Relaxed structures: MoSSe

One point defect at a time was put into strained MoSSe: Se-on-S antisite; Mo-on-S antisite. The perfect cell has 24 atoms. Its lattice was held, and the atoms relaxed.

MoSSe (P-6m2), under +2% of biaxial strain in the (0001) plane, relaxed in rev-vdW-DF2 (VASP):
{"group": "P-6m2", "cell": {"a": 3.275, "c": 12.603}, "sites": [["Mo", "1a", 0, 0, 0], ["Mo", "1d", "1/3", "2/3", 0.5], ["S", "2h", "1/3", "2/3", 0.1218], ["Se", "2g", 0, 0, 0.3662]]}

A neutral Se-on-S antisite in MoSSe (P-6m2), under +2% of biaxial strain in the (0001) plane, 24-atom cell, relaxed in rev-vdW-DF2 (VASP):
{"group": "P3m1", "cell": {"a": 6.549, "c": 12.603}, "sites": [["Mo", "1a", 0, 0, 0.5007], ["Mo", "1c", "2/3", "1/3", 0.998], ["Mo", "3d", 0.1683, 0.3367, 0.9979], ["Mo", "3d", 0.5001, 0.0003, 0.501], ["S", "1a", 0, 0, 0.8784], ["S", "3d", 0.0002, 0.5001, 0.1197], ["S", "3d", 0.5003, 0.0006, 0.8758], ["Se", "1a", 0, 0, 0.1323], ["Se", "1c", "2/3", "1/3", 0.3669], ["Se", "1c", "2/3", "1/3", 0.6348], ["Se", "3d", 0.1665, 0.3331, 0.6347], ["Se", "3d", 0.167, 0.3341, 0.3673]]}

A neutral Mo-on-S antisite in MoSSe (P-6m2), under +2% of biaxial strain in the (0001) plane, 24-atom cell, spin-polarized, relaxed in rev-vdW-DF2 (VASP):
{"group": "P3m1", "cell": {"a": 6.549, "c": 12.603}, "sites": [["Mo", "1a", 0, 0, 0.1586], ["Mo", "1a", 0, 0, 0.4945], ["Mo", "1c", "2/3", "1/3", 0.004], ["Mo", "3d", 0.1648, 0.3297, 0.004], ["Mo", "3d", 0.5006, 0.0012, 0.4924], ["S", "1a", 0, 0, 0.884], ["S", "3d", 0.5007, 0.0015, 0.8826], ["S", "3d", 0.5027, 0.0054, 0.1263], ["Se", "1c", "2/3", "1/3", 0.3585], ["Se", "1c", "2/3", "1/3", 0.6272], ["Se", "3d", 0.1651, 0.3302, 0.3585], ["Se", "3d", 0.1673, 0.3345, 0.6273]]}
